Crystal record: InAlV2O8 (P-3m1)

The starting structure is that of TlAlMo2O8 (P-3m1), with Mo replaced by V, and Tl replaced by In.

VASP relaxed the atoms and the lattice in PBE+U, with PBE PAW potentials (O, Al, V_pv, In_d), a 520 eV cutoff, Gaussian smearing of 0.05 eV, U = 3.25 eV on V d and 5×5×4 k-points along the computed cell's own vectors. r2SCAN was run once at that geometry, with no U, from the same starting spins. The spins are collinear and spin–orbit coupling is left out, so no moment has an orbital part. An atom's moment is the part within a sphere round it, so the atoms' moments needn't add up to the cell's.

Computing times, on virtual CPUs of a shared server
Method | k-points | Work | Runs | Total CPU time
PBE+U (VASP) | 5×5×4 | 1 cell of 12 atoms, relaxed | 5 | 42 min
r2SCAN (VASP) | 5×5×4 | 1 cell of 12 atoms, fixed geometry | 1 | 9.1 min
A total includes any relaxation, mostly from another method's geometry, and further runs for band edges, spin states, other properties or references, whose cells and meshes can differ.

The atoms moved far, or the cell changed much in shape, as it relaxed. So its bonds may not be those of the starting structure. The PBE+U formation energy is against the pure elements, each relaxed by the same method but with no U on V. It includes the fitted corrections of Wang et al. (2021) that the Materials Project uses: −0.687 eV for each O and −1.700 eV for each V. In a test on known compounds, such values lay typically 0.05 eV per atom from measured enthalpies, and over 0.18 in one case of ten. It doesn't show whether the crystal is stable against other compounds.

The crystal is trigonal (P-3m1). Its 12-atom cell in POSCAR format:
InAlV2O8
1.0
5.6005 0 0
-2.8002 4.8501 0
0 0 5.7413
O Al V In
8 1 2 1
Direct
0.8462 0.1538 0.211
0.8462 0.6923 0.211
0.3077 0.1538 0.211
0.6923 0.8462 0.789
0.3333 0.6667 0.4269
0.6667 0.3333 0.5731
0.1538 0.8462 0.789
0.1538 0.3077 0.789
0 0 0
0.6667 0.3333 0.2892
0.3333 0.6667 0.7108
0 0 0.5

Spin moments in μB, in the same order of atoms:
PBE+U: 0.00 0.00 0.00 0.00 0.00 0.00 0.00 0.00 0.00 0.00 0.00 0.00
r2SCAN: 0.00 0.00 0.00 0.00 0.00 0.00 0.00 0.00 0.00 0.00 0.00 0.00

Property | Method and value
Net spin moment of the 12-atom cell | PBE+U gives 0.00 μB, r2SCAN gives 0.00 μB
Formation energy | PBE+U gives −2.420 eV/atom
Volume | PBE+U gives 13.00 Å³ per atom

In PBE+U the state given has no atom with a moment of 0.1 μB or more, and a gap at the computed k-points. Its spins started with sizes of 3 μB on V. The crystal was first relaxed from a start with parallel spins, and two other patterns of signs were then tried at that geometry. Both ended with much the same moments as the first. An order that wasn't tried may lie lower. The relaxation kept the symmetry of the atoms and their starting spins. Any distortions of under 0.02 Å were then averaged out.